AuNiS2 (P63/mmc)

AuNiS2 was derived from AuCoS2 (C2/c) by replacing Co by Ni, then relaxing it anew from a structure of space group P63/mmc.

We optimised the atoms and lattice with plane-wave r2SCAN in VASP, keeping the symmetry. We then ran RPA@r2SCAN (VASP) on the result. For comparison we relaxed it with PBEsol (VASP) and the machine-learned potential PET-OMat-S.

Computing times, on virtual CPUs of a shared Intel Xeon server
Method | k-points | One run
r2SCAN (VASP) | 14×14×3 | not given
r2SCAN (GPAW) | 14×14×3 | 3.2 min on 6 CPUs
PBEsol (VASP) | 14×14×3 | not given
RPA@r2SCAN (VASP) | n/a | not given
PET-OMat-S | n/a | under 1 s on 1 CPU
PBEsol+DMFT (w2dynamics) | 12×12×2 | not given
One run is the wall time to compute the 8-atom cell from scratch, at fixed geometry with those k-points, plus any analysis of its bands, orbitals and charges, which differs between methods. The RPA's time for a cell covers about twenty starts of its program, on the primitive cell and several k-meshes, which count as one run. DMFT's k-points and times are for primitive cells, which can have fewer atoms, and one run covers its bands and all the iterations of its loop.

The properties listed below are for a state with no moment on Ni. The formation energy's elemental references include the S8 molecule. The RPA's numerical error is about 5 meV per atom in a crystal with a clear gap and 15 in one without, or at times three times that, so it doesn't resolve smaller differences. Its formation energies count from magnetic elements whose own energies can be 0.1 to 0.2 eV per atom off. The density of states is a broadened average over interpolated bands, and can be 20% or more from the value at the Fermi level itself.

data_AuNiS2
_symmetry_space_group_name_H-M 'P63/mmc'
_symmetry_Int_Tables_number 194
_cell_length_a 3.388
_cell_length_b 3.388
_cell_length_c 13.917
_cell_angle_alpha 90
_cell_angle_beta 90
_cell_angle_gamma 120
loop_
_atom_site_label
_atom_site_fract_x
_atom_site_fract_y
_atom_site_fract_z
S1 0.3333 0.6667 0.0849
Ni1 0 0 0
Au1 0.3333 0.6667 0.25

Method | Formation energy (eV/atom) | Volume per atom (Å³) | Bulk modulus (GPa) | Density of states at E_F (states/eV per atom)
r2SCAN | −0.321 | 17.29 | n/a | 0.60
PBEsol | −0.281 | 16.73 | n/a | 0.58
RPA@r2SCAN | −0.281 | n/a | n/a | n/a
PET-OMat-S | −0.242 | 17.75 | 86 | n/a

It has no band gap in r2SCAN, and the states at the Fermi level are mainly Ni d and S p. The hybrid HSE06 in the program VASP has no result, as it failed a test of convergence. Dynamical mean-field theory (PBEsol+DMFT in w2dynamics; U = 8.5 eV and J = 0.93 eV on Ni d; a static U of 3 eV on S p) describes the paramagnet at 600 K. Such results depend on U and J, and some true Mott insulators stay metals. The paramagnet is a Fermi liquid. It has a mass enhancement of 1.4 and no large unscreened d moment.

At 0 K, PET-OMat-S finds a vibration that is very soft or unstable. In RPA@r2SCAN (VASP), at the r2SCAN geometry, another structure, of space group C2/c, lies 16 meV/atom higher.